Magnetic moments of Na2MnCoO3 (P212121)

The starting structure is that of Na2Mn2O3 (P212121), with the Mn on one of its sites replaced by Co.

Method
VASP relaxed the atoms and the lattice in PBE+U, with PBE PAW potentials (O, Na_pv, Mn_pv, Co), a 520 eV cutoff, Gaussian smearing of 0.05 eV, U = 3.9 eV on Mn d, U = 3.32 eV on Co d and 4×4×3 k-points along the computed cell's own vectors. r2SCAN was run once at that geometry, with no U, from the same starting spins. The spins are collinear and spin–orbit coupling is left out, so no moment has an orbital part. An atom's moment is the part within a sphere round it, so the atoms' moments needn't add up to the cell's. In a test, such moments on V to Ni lay typically 0.2 to 0.4 μB from measured ordered moments. In a test, a search of spin orders like the one below ended with antiparallel spins for three in four known antiferromagnets, and with parallel ones for seven in eight ferromagnets.

Computing times, on virtual CPUs of a shared server
Method | k-points | Work | Runs | Total CPU time
PBE+U (VASP) | 4×4×3 | 1 cell of 28 atoms, relaxed | 6 | 6.9 h
r2SCAN (VASP) | 4×4×3 | 1 cell of 28 atoms, fixed geometry | 1 | 1.7 h
A total includes any relaxation, mostly from another method's geometry, and further runs for band edges, spin states, other properties or references, whose cells and meshes can differ.

The PBE+U formation energy is against the pure elements, each relaxed by the same method but with no U on Mn or Co. It includes the fitted corrections of Wang et al. (2021) that the Materials Project uses: −0.687 eV for each O, −1.668 eV for each Mn and −1.638 eV for each Co. In a test on known compounds, such values lay typically 0.05 eV per atom from measured enthalpies, and over 0.18 in one case of ten. It doesn't show whether the crystal is stable against other compounds.

Structure
The crystal is orthorhombic (P212121). Its 28-atom cell in JSON:
{"lattice_angstrom": [[6.3567, 0.0, 0.0], [0.0, 6.333, 0.0], [0.0, 0.0, 9.5227]], "species": ["O", "O", "O", "O", "O", "O", "O", "O", "O", "O", "O", "O", "Na", "Na", "Na", "Na", "Na", "Na", "Na", "Na", "Mn", "Mn", "Mn", "Mn", "Co", "Co", "Co", "Co"], "fractional": [[0.9432, 0.6693, 0.8768], [0.4432, 0.8307, 0.1232], [0.5568, 0.3307, 0.3768], [0.0568, 0.1693, 0.6232], [0.4945, 0.4952, 0.7214], [0.0055, 0.5048, 0.2214], [0.9945, 0.0048, 0.2786], [0.7605, 0.7565, 0.5236], [0.2395, 0.2565, 0.9764], [0.2605, 0.7435, 0.4764], [0.5055, 0.9952, 0.7786], [0.7395, 0.2435, 0.0236], [0.2745, 0.2431, 0.2323], [0.2255, 0.7569, 0.7323], [0.0, 0.4695, 0.4856], [0.5, 0.5305, 0.9856], [0.7745, 0.2569, 0.7677], [0.7255, 0.7431, 0.2677], [0.0, 0.9695, 0.0144], [0.5, 0.0305, 0.5144], [0.2128, 0.7528, 0.2586], [0.7128, 0.7472, 0.7414], [0.2872, 0.2472, 0.7586], [0.7872, 0.2528, 0.2414], [0.507, 0.5511, 0.5122], [0.493, 0.0511, 0.9878], [0.993, 0.4489, 0.0122], [0.007, 0.9489, 0.4878]]}

Spin moments in μB, in the same order of atoms:
PBE+U: 0.03 −0.03 0.03 −0.03 0.04 0.04 −0.04 −0.03 0.03 0.03 −0.04 −0.03 0.00 0.00 0.00 0.00 0.00 0.00 0.00 0.00 4.49 −4.49 4.49 −4.49 2.59 −2.59 2.59 −2.59
r2SCAN: 0.03 −0.03 0.03 −0.03 0.05 0.05 −0.05 −0.05 0.05 0.05 −0.05 −0.05 0.00 0.00 0.00 0.00 0.00 0.00 0.00 0.00 4.33 −4.33 4.33 −4.33 2.50 −2.50 2.50 −2.50

Results
Property | Method and value
Net spin moment of the 28-atom cell | PBE+U gives 0.00 μB, r2SCAN gives 0.00 μB
Formation energy | PBE+U gives −1.610 eV/atom
Volume | PBE+U gives 13.69 Å³ per atom

In PBE+U the state given has antiparallel spins that cancel, and a gap at the computed k-points. Its spins started with sizes of 5 μB on Mn and 4 μB on Co. The crystal was first relaxed from a start with parallel spins, and two other patterns of signs were then tried at that geometry. The lower lay 70 meV per atom of Co or Mn below the first state, so it was relaxed in its turn and is the one given. The first had parallel spins, with a net moment of 32.00 μB for this cell. An order that wasn't tried may lie lower. The relaxation kept the symmetry of the atoms and their starting spins. Any distortions of under 0.02 Å were then averaged out.